Relaxed structures: EuRhSi3

Films of EuRhSi3 with (100) faces were cut to different thicknesses. Each has the bulk's composition, and bare surfaces. The in-plane lattice was held at the bulk's, and all atoms relaxed.

EuRhSi3 (I4mm), spin-polarized, relaxed in PBEsol:
{"group": "I4mm", "cell": {"a": 4.163, "c": 9.817}, "sites": [["Eu", "2a", 0, 0, 0.9982], ["Rh", "2a", 0, 0, 0.6516], ["Si", "2a", 0, 0, 0.4133], ["Si", "4b", 0, 0.5, 0.261]]}

The (100) surface of EuRhSi3 (I4mm), 4.2 Å film, spin-polarized, relaxed in PBEsol:
10
Lattice="4.1627 0 0 0 9.8168 0 0 0 15.0815" pbc="T T F"
Si 0 7.224 6.401
Rh 2.081 8.359 6.391
Si 2.081 0.954 6.636
Si 0 2.401 6.56
Eu 2.081 4.769 6.553
Si 0 5.862 8.445
Si 2.081 7.309 8.521
Eu 0 9.678 8.529
Si 2.081 2.315 8.681
Rh 0 3.45 8.69

The (100) surface of EuRhSi3 (I4mm), 6.2 Å film, spin-polarized, relaxed in PBEsol:
15
Lattice="4.1627 0 0 0 9.8168 0 0 0 17.163" pbc="T T F"
Si 2.081 0.926 6.523
Si 0 2.342 6.456
Rh 2.081 8.344 6.543
Eu 2.081 4.854 6.552
Si 0 7.28 6.612
Si 2.081 2.289 8.582
Rh 0 3.417 8.582
Si 0 5.772 8.582
Si 2.081 7.242 8.582
Eu 0 9.815 8.582
Si 2.081 0.926 10.64
Eu 2.081 4.854 10.612
Si 0 7.28 10.551
Rh 2.081 8.344 10.62
Si 0 2.342 10.707

The (100) surface of EuRhSi3 (I4mm), 8.3 Å film, spin-polarized, relaxed in PBEsol:
20
Lattice="4.1627 0 0 0 9.8168 0 0 0 19.2445" pbc="T T F"
Si 2.081 0.911 6.537
Si 0 2.301 6.49
Rh 2.081 8.347 6.536
Eu 2.081 4.865 6.585
Si 0 7.266 6.57
Eu 0 0.016 8.591
Si 2.081 2.334 8.622
Rh 0 3.428 8.591
Si 0 5.775 8.599
Si 2.081 7.261 8.564
Si 2.081 0.866 10.645
Si 0 7.242 10.623
Si 0 2.353 10.68
Eu 2.081 4.925 10.653
Rh 2.081 8.336 10.654
Si 2.081 2.358 12.674
Rh 0 3.439 12.709
Si 0 5.82 12.707
Eu 0 9.773 12.66
Si 2.081 7.21 12.754
